Orthorhombic Rb2FeIr3As4 from first principles

Rb2FeIr3As4 was derived from SrIr2As2 (I4/mmm) by replacing Sr by Rb, then replacing 25% of the Ir by Fe in an ordered pattern.

Structure relaxed by r2SCAN in a DFT program. Relaxed separately: PBEsol and the machine-learned potential PET-OMat-S.

Computing times, on virtual CPUs of a shared AMD EPYC server
Method | k-points | One run
r2SCAN | 6×6×6 | 2.9 min on 1 CPU
PBEsol | 6×6×6 | 97 s on 1 CPU
PET-OMat-S | n/a | under 1 s on 1 CPU
PBEsol+DMFT (w2dynamics) | 6×6×6 | not given
One run is the wall time to compute the 10-atom cell from scratch, at fixed geometry with those k-points, plus any analysis of its bands, orbitals and charges, which differs between methods. DMFT's k-points and times are for primitive cells, which can have fewer atoms, and one run covers its bands and all the iterations of its loop.

The properties listed below are for a state with no moment on Fe. The density of states is a broadened average over interpolated bands, and can be 20% or more from the value at the Fermi level itself.

The crystal is orthorhombic (C222). Its primitive cell in POSCAR format:
Rb2FeIr3As4
1.0
3.9911 3.9911 0
3.991 -3.991 0
-1.9956 -1.9956 -7.0145
As Rb Fe Ir
4 2 1 3
Direct
0.1435 0.5114 0.3091
0.6655 0.9886 0.3091
0.3345 0.9886 0.6909
0.8565 0.5114 0.6909
0 0.0077 0
0.5 0.4923 0
0 0.75 0.5
0.5 0.25 0.5
0.5 0.75 0.5
0 0.25 0.5

Property | r2SCAN | PBEsol | PET-OMat-S
Formation energy (eV/atom) | −0.474 | −0.408 | −0.420
Volume per atom (Å³) | 22.35 | 21.69 | 22.88
Bulk modulus (GPa) | n/a | 55 | 58
Density of states within 0.4 eV of E_F (states/eV per atom) | 0.23 | 0.27 | n/a
Shear modulus (GPa) | n/a | 36 | 30
Debye temperature from elasticity (K) | n/a | 243 | 227

It has no band gap in r2SCAN, and the states at the Fermi level are mainly As p, Fe d and Ir d. Dynamical mean-field theory (PBEsol+DMFT in w2dynamics; U = 6.6 eV and J = 0.82 eV on Fe d; a static U of 2 eV on As p) describes the paramagnet at 600 K. Such results depend on U and J, and some true Mott insulators stay metals. The paramagnet is a Fermi liquid. It has a mass enhancement of 1.1 and no large unscreened d moment.

At 0 K, r2SCAN finds no imaginary vibration at the zone centre.